Cubic Lu4CoGe12 from first principles

The starting structure is that of Lu4NiGa12 (Im-3m), with Ni replaced by Co, and Ga replaced by Ge.

VASP relaxed the atoms and the lattice in PBE, with PBE PAW potentials (Co, Ge_d, Lu_3), a 520 eV cutoff, Gaussian smearing of 0.1 eV and 4×4×4 k-points along the computed cell's own vectors. The spins are collinear and spin–orbit coupling is left out, so no moment has an orbital part. An atom's moment is the part within a sphere round it, so the atoms' moments needn't add up to the cell's. In a test, such moments on V to Ni lay typically 0.2 to 0.4 μB from measured ordered moments.

Computing times, on virtual CPUs of a shared Intel Xeon server
Method | k-points | Work | Runs | Total CPU time
PBE (VASP) | 4×4×4 | 1 cell of 17 atoms, relaxed | 2 | 34 min
A total includes any relaxation, mostly from another method's geometry, and further runs for band edges, spin states, other properties or references, whose cells and meshes can differ.

A machine-learned potential finds that the relaxed structure, once disturbed, distorts and gains about 32 meV per atom or more. The PBE formation energy is against the pure elements, each relaxed by the same method, and has no fitted corrections. In a test on known compounds, such values lay typically 0.05 eV per atom from measured enthalpies, and over 0.18 in one case of ten. It doesn't show whether the crystal is stable against other compounds.

Net spin moment of the 17-atom cell: PBE gives 1.20 μB
Formation energy: PBE gives −0.283 eV/atom
Volume: PBE gives 19.06 Å³ per atom

In PBE the state given has parallel spins, and no gap or one of under 0.1 eV. Its spins started with sizes of 2.5 μB on Co. The crystal was relaxed from a start with parallel spins. No other order was tried, so the true one is left open. The relaxation kept the symmetry of the atoms and their starting spins. Any distortions of under 0.02 Å were then averaged out.

The crystal is cubic (Im-3m). Its 17-atom cell in JSON:
{"lattice_angstrom": [[-4.3271, 4.3271, 4.3271], [4.3271, -4.3271, 4.3271], [4.3271, 4.3271, -4.3271]], "species": ["Co", "Ge", "Ge", "Ge", "Ge", "Ge", "Ge", "Ge", "Ge", "Ge", "Ge", "Ge", "Ge", "Lu", "Lu", "Lu", "Lu"], "fractional": [[0.0, 0.0, 0.0], [0.75, 0.25, 0.5], [0.75, 0.5, 0.25], [0.5, 0.25, 0.75], [0.25, 0.5, 0.75], [0.25, 0.75, 0.5], [0.5, 0.75, 0.25], [0.7209, 0.7209, 0.0], [0.2791, 0.0, 0.2791], [0.0, 0.2791, 0.2791], [0.2791, 0.2791, 0.0], [0.7209, 0.0, 0.7209], [0.0, 0.7209, 0.7209], [0.0, 0.0, 0.5], [0.0, 0.5, 0.0], [0.5, 0.0, 0.0], [0.5, 0.5, 0.5]]}

Spin moments in μB, in the same order of atoms:
PBE: 0.76 0.01 0.01 0.01 0.01 0.01 0.01 0.02 0.02 0.02 0.02 0.02 0.02 0.04 0.04 0.04 0.04